Relaxed structures: Nb4N5

In Nb4N5, a fraction x of the N atoms was replaced by C. Every composition used one cell of 9 atoms with 5 of these sites, and the atoms and the lattice relaxed.

Nb4CN4 (I4/m), relaxed in PBE (VASP):
{"group": "I4/m", "cell": {"a": 7.027, "c": 4.24}, "sites": [["C", "2b", 0, 0, 0.5], ["N", "8h", 0.0987, 0.3137, 0], ["Nb", "8h", 0.1016, 0.2802, 0.5]]}

Nb4C3N2 (C2/m), relaxed in PBE (VASP):
{"group": "C2/m", "cell": {"a": 10.408, "b": 4.118, "c": 7.146, "beta": 131.83}, "sites": [["C", "2b", 0, 0.5, 0], ["C", "4i", 0.1699, 0.5, 0.559], ["N", "4i", 0.1401, 0, 0.8253], ["Nb", "4i", 0.1032, 0.5, 0.789], ["Nb", "4i", 0.2421, 0.5, 0.334]]}

Nb4C4N (Cm), relaxed in PBE (VASP):
{"group": "Cm", "cell": {"a": 9.946, "b": 4.372, "c": 7.027, "beta": 134.88}, "sites": [["C", "2a", 0.0015, 0.5, 0.0024], ["C", "2a", 0.1921, 0.5, 0.7953], ["C", "2a", 0.3063, 0, 0.2022], ["C", "2a", 0.3931, 0.5, 0.5868], ["N", "2a", 0.1075, 0, 0.4171], ["Nb", "2a", 0.1068, 0.5, 0.4016], ["Nb", "2a", 0.2138, 0, 0.8179], ["Nb", "2a", 0.2848, 0.5, 0.182], ["Nb", "2a", 0.394, 0, 0.5946]]}

Nb4C5 (I4/m), relaxed in PBE (VASP):
{"group": "I4/m", "cell": {"a": 7.05, "c": 4.4}, "sites": [["C", "2b", 0, 0, 0.5], ["C", "8h", 0.1048, 0.3049, 0], ["Nb", "8h", 0.1057, 0.2941, 0.5]]}
